Relaxed structures: MgCuSe2

Films of MgCuSe2 with (100) faces were cut to different thicknesses. Each has the bulk's composition, and bare surfaces. Indices refer to the conventional cell of the ordered crystal (Pmn21). The in-plane lattice was held at the bulk's, and all atoms relaxed.

The (100) surface of MgCuSe2 (Pmn21), 4.0 Å film, relaxed in PBEsol (VASP):
8
Lattice="6.988 0 0 0 6.5335 0 0 0 15.0028" pbc="T T F"
Se 3.461 1.111 6.325
Se 6.364 4.193 6.437
Cu 4.53 2.955 7.083
Mg 5.524 6.372 7.439
Mg 1.464 3.105 7.563
Cu 2.458 6.222 7.92
Se 0.624 0.926 8.566
Se 3.527 4.378 8.678

The (100) surface of MgCuSe2 (Pmn21), 6.0 Å film, relaxed in PBEsol (VASP):
12
Lattice="6.988 0 0 0 6.5335 0 0 0 17.0055" pbc="T T F"
Se 6.522 3.985 6.176
Se 3.74 1.115 6.618
Mg 5.898 6.342 6.801
Cu 4.59 3.232 7.117
Se 0.589 0.654 8.503
Mg 0.43 3.271 8.503
Se 2.935 4.146 8.503
Cu 2.979 6.475 8.503
Cu 4.59 3.232 9.888
Mg 5.898 6.342 10.205
Se 3.74 1.115 10.387
Se 6.522 3.985 10.829

The (100) surface of MgCuSe2 (Pmn21), 8.0 Å film, relaxed in PBEsol (VASP):
16
Lattice="6.988 0 0 0 6.5335 0 0 0 19.0083" pbc="T T F"
Se 6.167 4.152 6.143
Se 3.457 1.073 6.564
Cu 4.369 3.104 7.086
Mg 5.512 6.288 7.31
Mg 0.448 3.323 8.167
Se 0.54 0.759 8.54
Cu 2.819 6.464 8.499
Se 2.943 4.1 8.667
Se 4.045 0.833 10.341
Cu 4.169 3.197 10.509
Se 6.448 4.026 10.468
Mg 6.54 0.056 10.842
Mg 1.476 3.021 11.698
Cu 2.619 6.371 11.922
Se 3.531 4.34 12.445
Se 0.821 0.885 12.866
